Trigonal HfTiV2N4 from first principles

The starting structure is that of TiN (Fm-3m), with 1/2 of the Ti replaced by V and 1/4 of the Ti replaced by Hf in one ordered arrangement.

How was it computed?
We optimised the atoms and lattice with plane-wave r2SCAN in our DFT code, keeping the symmetry. We then ran the hybrid HSE06 (our DFT code) on the result. For comparison we relaxed it with PBEsol (our DFT code).

Computing times, on virtual CPUs of a shared AMD EPYC server
Method | k-points | One run
r2SCAN (our DFT code) | 14×14×14 | 96 s on 2 CPUs
r2SCAN (VASP) | 14×14×14 | not given
PBEsol (our DFT code) | 14×14×14 | 62 s on 2 CPUs
MGGAC (VASP) | 14×14×14 | not given
r2SCAN+SOC (our DFT code) | 14×14×14 | 2.8 min on 4 CPUs
HSE06 (our DFT code) | 13×13×13 | 74 s on 16 CPUs
PBEsol+DMFT (w2dynamics) | 12×12×12 | not given
One run is the wall time to compute the 8-atom cell from scratch, at fixed geometry with those k-points, plus any analysis of its bands, orbitals and charges, which differs between methods. DMFT's k-points and times are for primitive cells, which can have fewer atoms, and one run covers its bands and all the iterations of its loop.

HSE06 tends to make a metal's bands too wide and its moments too large, so a GGA is often nearer to measurement. The density of states is a broadened average over interpolated bands, and can be 20% or more from the value at the Fermi level itself.

Where are the atoms?
The crystal is trigonal (R3m). Its primitive cell in JSON:
{"lattice_angstrom": [[1.5121, 2.619, 0.0], [-1.5121, 2.619, 0.0], [0.0, -1.746, 9.7017]], "species": ["N", "N", "N", "N", "Ti", "V", "V", "Hf"], "fractional": [[0.6237, 0.6237, 0.871], [0.8781, 0.8781, 0.6344], [0.128, 0.128, 0.3841], [0.3696, 0.3696, 0.1088], [0.5054, 0.5054, 0.5161], [0.9974, 0.9974, 0.9922], [0.2498, 0.2498, 0.7494], [0.748, 0.748, 0.244]]}

What does the calculation predict?
Formation energy (eV/atom): r2SCAN gives −1.487, PBEsol gives −1.483
Volume per atom (Å³): r2SCAN gives 9.60, PBEsol gives 9.41
Bulk modulus (GPa): PBEsol gives 305
Density of states at E_F (states/eV per atom): r2SCAN gives 0.57, HSE06 gives 0.39, PBEsol gives 0.57
Shear modulus (GPa): PBEsol gives 173

It has no band gap in r2SCAN, and the states at the Fermi level are mainly V d. It has none in HSE06 either. The machine-learned potential MACE-MPA-0 disagrees on the shear modulus, giving 119 GPa. Dynamical mean-field theory (PBEsol+DMFT in w2dynamics; U = 4.6 eV and J = 0.57 eV on Ti d; U = 5.8 eV and J = 0.64 eV on V d; a static U of 6 eV on N p) describes the paramagnet at 600 K. Such results depend on U and J, and some true Mott insulators stay metals. The paramagnet is a Fermi liquid. It has a mass enhancement of 1.9 and unscreened d moments of up to 0.8 μB.

What is known of its stability?
At 0 K, PBEsol finds no imaginary vibration at the zone centre.